Relaxed structures: Zn2SiO4

In Zn2SiO4, one O atom in 16 was replaced by H, C or Br. All runs used one cell of 28 atoms, in which the atoms and the lattice relaxed.

Zn2SiO4 (I-42d), relaxed in CAM-B3LYP:
{"group": "I-42d", "cell": {"a": 7.016, "c": 6.475}, "sites": [["O", "16e", 0.018, 0.1911, 0.8573], ["Si", "4a", 0, 0, 0], ["Zn", "8d", 0.1527, 0.75, 0.625]]}

H substituting for O in Zn2SiO4 (I-42d), 1 in 16, spin-polarized, relaxed in r2SCAN:
28
Lattice="-0.1432 0.0248 6.6468 0.0139 -6.8163 -0.0268 7.0432 -0.014 -0.1552" pbc="T T T"
H 5.914 -6.727 0.41
O 5.609 -3.649 0.564
O 1.268 -3.295 0.718
Zn 2.444 -1.721 0.77
Zn 4.542 -5.325 0.945
O 1.364 -0.081 0.878
Si 6.945 -3.408 1.472
O 3.287 -4.708 2.343
O 3.529 -2.046 2.339
O 6.762 -2.016 2.343
Zn 5.084 -0.85 2.387
Zn 1.675 -5.787 2.47
O 0.035 -4.717 2.594
Si 3.426 -3.378 3.273
Zn 5.885 -5.087 3.964
Zn 0.939 -1.707 4.013
O 4.808 -6.722 4.091
O 4.801 -3.487 4.146
O 2.087 -0.106 4.051
O 2.1 -3.264 4.231
Si 3.433 -6.804 4.973
O 0.132 -5.452 5.536
O 6.881 -1.388 5.457
Zn 5.176 -2.404 5.713
Zn 1.721 -4.353 5.824
O 3.328 -5.476 5.929
O 3.549 -1.322 5.949
Si -0.002 0.015 6.45

H substituting for O in Zn2SiO4 (I-42d), 1 in 16, spin-polarized, relaxed in PBEsol:
28
Lattice="-0.1362 0.0255 6.6199 0.0111 -6.8348 -0.0274 7.0506 -0.0112 -0.1471" pbc="T T T"
H 5.894 -6.746 0.461
O 5.613 -3.656 0.565
O 1.283 -3.3 0.706
Zn 2.442 -1.721 0.768
Zn 4.555 -5.327 0.94
O 1.372 -0.082 0.879
Si 6.959 -3.412 1.47
O 3.295 -4.728 2.334
O 3.54 -2.045 2.326
O 6.776 -2.011 2.341
Zn 5.102 -0.86 2.375
Zn 1.682 -5.799 2.458
O 0.045 -4.735 2.583
Si 3.434 -3.386 3.262
Zn 5.888 -5.101 3.945
Zn 0.947 -1.711 4
O 2.081 -0.104 4.035
O 4.822 -6.737 4.065
O 4.818 -3.496 4.135
O 2.099 -3.269 4.222
Si 3.438 -6.82 4.951
O 6.881 -1.393 5.442
O 0.121 -5.458 5.518
Zn 5.184 -2.405 5.696
Zn 1.722 -4.377 5.797
O 3.336 -5.484 5.91
O 3.563 -1.327 5.931
Si -0.005 0.014 6.43

H substituting for O in Zn2SiO4 (I-42d), 1 in 16, spin-polarized, relaxed in r2SCAN+D4:
28
Lattice="-0.1405 0.0254 6.6339 0.0145 -6.7891 -0.0274 7.0205 -0.0147 -0.1526" pbc="T T T"
H 5.891 -6.71 0.417
O 5.585 -3.635 0.566
O 1.268 -3.287 0.72
Zn 2.435 -1.715 0.769
Zn 4.532 -5.313 0.945
O 1.364 -0.076 0.878
Si 6.92 -3.395 1.471
O 3.282 -4.692 2.339
O 3.516 -2.03 2.335
O 6.741 -2.001 2.335
Zn 5.069 -0.838 2.372
Zn 1.671 -5.762 2.466
O 0.031 -4.702 2.589
Si 3.418 -3.362 3.265
Zn 5.866 -5.068 3.961
Zn 0.933 -1.7 4.002
O 2.077 -0.101 4.047
O 4.8 -6.703 4.083
O 4.792 -3.468 4.136
O 2.091 -3.253 4.22
Si 3.411 0.012 4.989
O 0.128 -5.423 5.53
O 6.866 -1.388 5.453
Zn 5.162 -2.395 5.704
Zn 1.722 -4.334 5.814
O 3.328 -5.45 5.915
O 3.536 -1.322 5.938
Si 0 0.015 6.44

H substituting for O in Zn2SiO4 (I-42d), 1 in 16, spin-polarized, relaxed in CAM-B3LYP:
28
Lattice="-0.1458 0.0264 6.6682 0.0136 -6.846 -0.0285 7.0546 -0.0138 -0.1582" pbc="T T T"
H 5.946 -6.746 0.383
O 5.635 -3.663 0.564
O 1.263 -3.293 0.712
Zn 2.466 -1.728 0.775
Zn 4.516 -5.307 0.935
O 1.359 -0.103 0.88
Si 6.964 -3.421 1.475
O 3.547 -2.078 2.346
O 3.27 -4.716 2.353
O 6.772 -2.044 2.359
Zn 5.087 -0.864 2.419
Zn 1.674 -5.828 2.47
O 0.048 -4.725 2.6
Si 3.426 -3.398 3.287
Zn 5.913 -5.102 3.981
Zn 0.936 -1.714 4.036
O 4.798 -6.72 4.097
O 2.102 -0.12 4.054
O 4.792 -3.522 4.166
O 2.112 -3.263 4.25
Si 3.435 -6.828 4.984
O 0.148 -5.495 5.548
O 6.876 -1.378 5.463
Zn 5.181 -2.422 5.726
Zn 1.709 -4.361 5.832
O 3.303 -5.513 5.947
O 3.565 -1.312 5.962
Si -0.002 0.011 6.47

H substituting for O in Zn2SiO4 (I-42d), 1 in 16, spin-polarized, relaxed in HSE06:
28
Lattice="-0.1488 0.0231 6.663 0.0133 -6.8656 -0.025 7.0684 -0.0134 -0.1611" pbc="T T T"
H 5.941 -6.779 0.392
O 5.642 -3.659 0.56
O 1.27 -3.315 0.715
Zn 2.45 -1.728 0.774
Zn 4.548 -5.319 0.932
O 1.36 -0.087 0.875
Si 6.978 -3.431 1.471
O 3.537 -2.08 2.348
O 3.292 -4.736 2.354
O 6.797 -2.048 2.353
Zn 5.103 -0.893 2.422
Zn 1.679 -5.827 2.472
O 0.036 -4.744 2.595
Si 3.432 -3.409 3.285
Zn 5.898 -5.124 3.966
Zn 0.957 -1.722 4.031
O 4.811 -6.762 4.103
O 2.1 -0.109 4.054
O 4.807 -3.519 4.159
O 2.112 -3.29 4.247
Si 3.439 -6.851 4.986
O 0.126 -5.507 5.545
O 6.901 -1.388 5.458
Zn 5.19 -2.41 5.72
Zn 1.708 -4.396 5.831
O 3.321 -5.525 5.941
O 3.558 -1.32 5.961
Si -0.008 0.01 6.46

C substituting for O in Zn2SiO4 (I-42d), 1 in 16, relaxed in r2SCAN:
28
Lattice="-0.0697 -0.0499 6.494 0.0599 -7.017 0.0545 7.0578 -0.0598 -0.0759" pbc="T T T"
O 5.678 -3.672 0.634
O 1.337 -3.39 0.726
Zn 4.589 -5.336 0.832
Zn 2.46 -1.769 0.835
O 1.401 -0.111 0.866
C 5.715 -6.908 0.99
Si 7.029 -3.619 1.547
O 3.354 -4.89 2.323
O 3.632 -2.217 2.336
Zn 5.272 -1.144 2.38
Zn 1.77 -6.001 2.506
O 0.047 -5 2.46
O 6.906 -2.344 2.553
Si 3.512 -3.563 3.254
O 2.167 -0.221 3.92
O 4.92 -6.986 4.022
Zn 5.959 -5.329 4.016
Zn 1.067 -1.826 4.045
O 4.878 -3.701 4.146
O 2.187 -3.418 4.209
Si 3.557 -7.05 4.913
O 0.208 -5.729 5.488
O 6.91 -1.467 5.45
Zn 5.254 -2.508 5.649
Zn 1.763 -4.593 5.716
O 3.374 -5.662 5.753
O 3.687 -1.311 5.897
Si 0.067 -7.052 6.45

C substituting for O in Zn2SiO4 (I-42d), 1 in 16, relaxed in PBEsol:
28
Lattice="-0.0753 -0.0551 6.48 0.0638 -7.0182 0.06 7.0615 -0.0636 -0.0818" pbc="T T T"
O 5.668 -3.681 0.626
O 1.345 -3.394 0.726
Zn 4.598 -5.35 0.833
Zn 2.455 -1.77 0.836
O 1.409 -0.113 0.864
C 5.712 -6.915 0.987
Si 7.029 -3.629 1.537
O 3.354 -4.902 2.316
O 3.633 -2.213 2.33
O 0.039 -5.026 2.449
Zn 5.273 -1.147 2.358
Zn 1.772 -6.005 2.505
O 6.902 -2.35 2.548
Si 3.514 -3.567 3.248
O 2.16 -0.226 3.91
O 4.934 -6.997 4.014
Zn 5.956 -5.336 4.004
Zn 1.068 -1.829 4.035
O 4.89 -3.706 4.139
O 2.183 -3.417 4.208
Si 3.564 -7.051 4.909
O 6.913 -1.486 5.43
O 0.204 -5.727 5.474
Zn 5.257 -2.509 5.638
O 3.376 -5.651 5.741
Zn 1.758 -4.603 5.704
O 3.7 -1.308 5.906
Si 0.058 -7.058 6.441

C substituting for O in Zn2SiO4 (I-42d), 1 in 16, relaxed in r2SCAN+D4:
28
Lattice="-0.0694 -0.0515 6.476 0.0623 -6.9937 0.0563 7.0417 -0.0621 -0.0756" pbc="T T T"
O 5.661 -3.661 0.632
O 1.337 -3.383 0.728
Zn 4.579 -5.323 0.831
Zn 2.453 -1.763 0.835
O 1.406 -0.105 0.861
C 5.708 -6.885 0.993
Si 7.012 -3.611 1.543
O 3.349 -4.879 2.317
O 3.623 -2.208 2.331
Zn 5.264 -1.143 2.374
Zn 1.764 -5.981 2.505
O 0.042 -4.992 2.45
O 6.891 -2.339 2.548
Si 3.505 -3.553 3.245
O 2.16 -0.221 3.908
O 4.916 -6.971 4.015
Zn 5.946 -5.314 4.007
Zn 1.066 -1.823 4.037
O 4.871 -3.688 4.134
O 2.18 -3.412 4.196
Si 3.551 -7.03 4.901
O 6.897 -1.47 5.439
O 0.209 -5.708 5.471
Zn 5.241 -2.5 5.634
O 3.373 -5.64 5.734
Zn 1.763 -4.58 5.704
O 3.674 -1.313 5.881
Si 0.072 -7.028 6.435

C substituting for O in Zn2SiO4 (I-42d), 1 in 16, relaxed in CAM-B3LYP:
28
Lattice="-0.0631 -0.0397 6.534 0.0472 -7.0306 0.0437 7.0544 -0.0472 -0.0693" pbc="T T T"
O 5.69 -3.665 0.642
O 1.329 -3.384 0.721
Zn 4.561 -5.306 0.83
Zn 2.478 -1.773 0.833
O 1.385 -0.128 0.877
C 5.698 -6.904 0.988
Si 7.032 -3.605 1.563
O 3.337 -4.878 2.341
O 3.634 -2.226 2.351
Zn 5.266 -1.136 2.419
Zn 1.769 -6.021 2.499
O 0.062 -4.982 2.478
O 6.903 -2.332 2.565
Si 3.504 -3.56 3.275
O 2.173 -0.214 3.948
O 4.892 -6.965 4.034
Zn 5.971 -5.328 4.034
Zn 1.055 -1.816 4.066
O 4.861 -3.708 4.173
O 2.19 -3.403 4.234
Si 3.542 -7.052 4.935
O 0.203 -5.738 5.529
O 6.896 -1.433 5.487
Zn 1.752 -4.58 5.739
Zn 5.257 -2.516 5.677
O 3.35 -5.682 5.794
O 3.698 -1.298 5.918
Si 0.064 -7.062 6.479

C substituting for O in Zn2SiO4 (I-42d), 1 in 16, relaxed in HSE06:
28
Lattice="-0.0708 -0.045 6.5232 0.0552 -7.044 0.0492 7.0761 -0.0552 -0.0773" pbc="T T T"
O 5.702 -3.672 0.635
O 1.335 -3.405 0.723
Zn 4.595 -5.329 0.832
Zn 2.464 -1.775 0.834
O 1.392 -0.114 0.871
C 5.725 -6.931 0.986
Si 7.052 -3.626 1.551
O 3.359 -4.898 2.338
O 3.632 -2.232 2.346
Zn 5.284 -1.163 2.402
Zn 1.774 -6.021 2.506
O 0.046 -5.008 2.466
O 6.933 -2.351 2.556
Si 3.515 -3.572 3.269
O 2.176 -0.214 3.942
O 4.916 -7.002 4.031
Zn 5.966 -5.347 4.022
Zn 1.074 -1.828 4.06
O 4.881 -3.708 4.161
O 2.196 -3.427 4.229
Si 3.56 -7.071 4.932
O 0.197 -5.751 5.512
O 6.926 -1.453 5.469
Zn 1.759 -4.614 5.734
Zn 5.269 -2.509 5.667
O 3.376 -5.688 5.779
O 3.701 -1.301 5.922
Si 0.063 -7.076 6.468

Br substituting for O in Zn2SiO4 (I-42d), 1 in 16, relaxed in r2SCAN:
28
Lattice="-0.0863 -0.0347 6.5933 0.0067 -7.1582 0.0372 7.1889 -0.0067 -0.0939" pbc="T T T"
O 5.841 -3.647 0.626
Zn 4.375 -4.918 0.676
O 1.346 -3.439 0.714
Zn 2.573 -1.848 0.786
O 1.479 -0.148 0.83
Br 5.629 -7.061 1.089
Si 0.011 -3.59 1.661
O 3.374 -4.971 2.359
O 3.656 -2.298 2.387
Zn 1.738 -6.092 2.465
O 7.081 -2.272 2.533
O 0.121 -4.943 2.591
Zn 5.361 -1.509 3.018
Si 3.509 -3.65 3.314
O 2.178 -0.147 3.931
Zn 6.024 -5.393 3.976
Zn 1.188 -1.839 4.034
O 4.909 -7.049 4.102
O 4.921 -3.729 4.179
O 2.186 -3.5 4.255
Si 3.502 -7.157 4.947
O 7.068 -1.431 5.424
O 0.125 -5.841 5.564
Zn 5.32 -2.47 5.725
O 3.3 -5.775 5.815
Zn 1.672 -4.629 5.758
O 3.609 -1.386 5.805
Si 0.201 -0.072 6.339

Br substituting for O in Zn2SiO4 (I-42d), 1 in 16, relaxed in PBEsol:
28
Lattice="-0.0896 -0.0332 6.569 0.0086 -7.1637 0.0354 7.1926 -0.0086 -0.0971" pbc="T T T"
O 5.832 -3.648 0.609
Zn 4.407 -4.951 0.685
O 1.354 -3.439 0.703
Zn 2.564 -1.847 0.784
O 1.493 -0.143 0.829
Br 5.64 -7.081 1.082
Si 0.007 -3.592 1.649
O 3.373 -4.985 2.343
O 3.653 -2.292 2.371
Zn 1.733 -6.09 2.455
O 7.084 -2.264 2.516
O 0.113 -4.956 2.578
Zn 5.361 -1.52 3.013
Si 3.507 -3.653 3.299
O 2.162 -0.14 3.923
Zn 6.018 -5.399 3.952
Zn 1.191 -1.84 4.016
O 4.917 -7.056 4.079
O 4.931 -3.732 4.163
O 2.177 -3.502 4.244
Si 3.503 -7.161 4.932
O 7.068 -1.44 5.392
O 0.117 -5.828 5.537
Zn 1.674 -4.641 5.739
Zn 5.322 -2.459 5.694
O 3.31 -5.764 5.796
O 3.611 -1.393 5.793
Si 0.203 -0.068 6.308

Br substituting for O in Zn2SiO4 (I-42d), 1 in 16, relaxed in r2SCAN+D4:
28
Lattice="-0.0845 -0.0343 6.5763 0.0038 -7.1363 0.0367 7.1659 -0.0038 -0.0919" pbc="T T T"
O 5.822 -3.63 0.627
Zn 4.355 -4.89 0.669
O 1.348 -3.431 0.714
Zn 2.566 -1.843 0.783
O 1.476 -0.147 0.829
Br 5.601 -7.037 1.088
Si 0.012 -3.579 1.658
O 3.369 -4.962 2.356
O 3.642 -2.287 2.382
Zn 1.732 -6.073 2.456
O 7.064 -2.256 2.526
O 0.119 -4.931 2.586
Zn 5.346 -1.506 3.013
Si 3.498 -3.639 3.307
O 2.167 -0.142 3.92
Zn 6.003 -5.376 3.966
Zn 1.186 -1.832 4.026
O 4.895 -7.028 4.091
O 4.91 -3.713 4.169
O 2.175 -3.491 4.244
Si 3.488 -7.133 4.932
O 7.045 -1.427 5.413
O 0.117 -5.82 5.552
Zn 1.662 -4.616 5.742
Zn 5.304 -2.459 5.712
O 3.289 -5.753 5.797
O 3.595 -1.383 5.788
Si 0.197 -0.072 6.327

Br substituting for O in Zn2SiO4 (I-42d), 1 in 16, relaxed in HSE06:
28
Lattice="-0.0873 -0.0408 6.6344 0.0065 -7.1703 0.044 7.209 -0.0064 -0.0952" pbc="T T T"
O 5.863 -3.656 0.644
Zn 4.377 -4.922 0.695
O 1.34 -3.454 0.729
Zn 2.578 -1.858 0.783
O 1.475 -0.148 0.832
Br 5.657 -7.068 1.083
Si 0.009 -3.603 1.682
O 3.385 -4.977 2.391
O 3.653 -2.308 2.408
Zn 1.748 -6.102 2.491
O 0.118 -4.955 2.614
O 7.097 -2.287 2.558
Zn 5.363 -1.512 3
Si 3.518 -3.654 3.343
Zn 6.034 -5.404 4.009
O 2.191 -0.153 3.956
O 4.917 -7.073 4.123
Zn 1.189 -1.848 4.063
O 4.934 -3.722 4.201
O 2.197 -3.509 4.285
Si 3.515 -7.175 4.979
O 7.089 -1.43 5.459
O 0.132 -5.862 5.601
Zn 1.685 -4.643 5.799
Zn 5.332 -2.482 5.781
O 3.624 -1.383 5.84
O 3.316 -5.798 5.852
Si 0.206 -0.075 6.374
